Relaxed structures: ScGe2SbTe5

In ScGe2SbTe5, one Sb atom in 4 was replaced by Mg, Sn or Pb. All runs used one cell of 36 atoms, in which the atoms and the lattice relaxed.

Mg substituting for Sb in ScGe2SbTe5 (P3m1), 1 in 4, relaxed in rev-vdW-DF2 (VASP):
{"group": "P3m1", "cell": {"a": 8.38, "c": 17.148}, "sites": [["Ge", "1b", "1/3", "2/3", 0.0998], ["Ge", "1c", "2/3", "1/3", 0.8947], ["Ge", "3d", 0.1657, 0.3314, 0.8942], ["Ge", "3d", 0.3334, 0.1667, 0.1017], ["Mg", "1a", 0, 0, 0.6834], ["Sb", "3d", 0.0027, 0.5014, 0.6711], ["Sc", "1a", 0, 0, 0.3178], ["Sc", "3d", 0.0017, 0.5008, 0.3182], ["Te", "1a", 0, 0, 0.0089], ["Te", "1b", "1/3", "2/3", 0.4074], ["Te", "1b", "1/3", "2/3", 0.8036], ["Te", "1c", "2/3", "1/3", 0.2149], ["Te", "1c", "2/3", "1/3", 0.5713], ["Te", "3d", 0.1606, 0.3211, 0.5808], ["Te", "3d", 0.1667, 0.3333, 0.2147], ["Te", "3d", 0.326, 0.163, 0.8023], ["Te", "3d", 0.3332, 0.1666, 0.4091], ["Te", "3d", 0.5006, 0.0012, 0.0074]]}

Sn substituting for Sb in ScGe2SbTe5 (P3m1), 1 in 4, relaxed in rev-vdW-DF2 (VASP):
{"group": "P3m1", "cell": {"a": 8.394, "c": 17.203}, "sites": [["Ge", "1b", "1/3", "2/3", 0.1027], ["Ge", "1c", "2/3", "1/3", 0.8959], ["Ge", "3d", 0.1661, 0.3323, 0.8946], ["Ge", "3d", 0.3338, 0.1669, 0.1013], ["Sb", "3d", 0.0029, 0.5014, 0.6708], ["Sc", "1a", 0, 0, 0.3191], ["Sc", "3d", 0.5001, 0.0002, 0.318], ["Sn", "1a", 0, 0, 0.6777], ["Te", "1a", 0, 0, 0.0085], ["Te", "1b", "1/3", "2/3", 0.4072], ["Te", "1b", "1/3", "2/3", 0.8028], ["Te", "1c", "2/3", "1/3", 0.216], ["Te", "1c", "2/3", "1/3", 0.5724], ["Te", "3d", 0.0009, 0.5004, 0.0097], ["Te", "3d", 0.166, 0.332, 0.2163], ["Te", "3d", 0.1664, 0.3328, 0.5733], ["Te", "3d", 0.3336, 0.1668, 0.4101], ["Te", "3d", 0.3358, 0.1679, 0.8053]]}
